Relaxed structures: IrIn2

Biaxial strain was applied to IrIn2 in the (010) plane. Positive strain is tensile. The atoms and the rest of the lattice relaxed, so that the only stress is the imposed one.

IrIn2 (Fddd), -1.6% biaxial strain in the (010) plane, relaxed in PBE (VASP):
{"group": "Fddd", "origin": 2, "cell": {"a": 5.322, "b": 10.119, "c": 17.995}, "sites": [["In", "16f", 0.125, 0.2801, 0.625], ["In", "16g", 0.125, 0.125, 0.0397], ["Ir", "16g", 0.125, 0.125, 0.4951]]}

IrIn2 (Fddd), -0.8% biaxial strain in the (010) plane, relaxed in PBE (VASP):
{"group": "Fddd", "origin": 2, "cell": {"a": 5.365, "b": 10.038, "c": 18.141}, "sites": [["In", "16f", 0.125, 0.2804, 0.625], ["In", "16g", 0.125, 0.125, 0.0396], ["Ir", "16g", 0.125, 0.125, 0.4946]]}

IrIn2 (Fddd), +0.8% biaxial strain in the (010) plane, relaxed in PBE (VASP):
{"group": "Fddd", "origin": 2, "cell": {"a": 5.452, "b": 9.885, "c": 18.434}, "sites": [["In", "16f", 0.125, 0.2811, 0.625], ["In", "16g", 0.125, 0.125, 0.0394], ["Ir", "16g", 0.125, 0.125, 0.4937]]}

IrIn2 (Fddd), +1.6% biaxial strain in the (010) plane, relaxed in PBE (VASP):
{"group": "Fddd", "origin": 2, "cell": {"a": 5.495, "b": 9.814, "c": 18.58}, "sites": [["In", "16f", 0.125, 0.2815, 0.625], ["In", "16g", 0.125, 0.125, 0.0393], ["Ir", "16g", 0.125, 0.125, 0.4931]]}

IrIn2 (Fddd), +1.6% biaxial strain in the (010) plane, other dimensions held, relaxed in PBE (VASP):
{"group": "Fddd", "origin": 2, "cell": {"a": 5.495, "b": 9.959, "c": 18.58}, "sites": [["In", "16f", 0.125, 0.2805, 0.625], ["In", "16g", 0.125, 0.125, 0.0383], ["Ir", "16g", 0.125, 0.125, 0.4933]]}
